Relaxed structures: HfV2

In HfV2, every V atom was replaced by Nb, Ta or W. Each began in the structure of HfV2, and the atoms and the lattice relaxed within its symmetry.

HfNb2 (Fd-3m), relaxed in PBEsol (GPAW):
{"group": "Fd-3m", "origin": 2, "cell": {"a": 7.725}, "sites": [["Hf", "8b", 0.125, 0.125, 0.625], ["Nb", "16c", 0, 0, 0]]}

HfTa2 (Fd-3m), relaxed in r2SCAN (VASP):
{"group": "Fd-3m", "origin": 2, "cell": {"a": 7.809}, "sites": [["Hf", "8b", 0.125, 0.125, 0.625], ["Ta", "16c", 0, 0, 0]]}

HfW2 (Fd-3m), held on the lattice of HfV2, relaxed in r2SCAN (VASP):
{"group": "Fd-3m", "origin": 2, "cell": {"a": 7.29}, "sites": [["Hf", "8b", 0.125, 0.125, 0.625], ["W", "16c", 0, 0, 0]]}

HfW2 (Fd-3m), held on the lattice of HfV2, relaxed in PBEsol (GPAW):
{"group": "Fd-3m", "origin": 2, "cell": {"a": 7.235}, "sites": [["Hf", "8b", 0.125, 0.125, 0.625], ["W", "16c", 0, 0, 0]]}
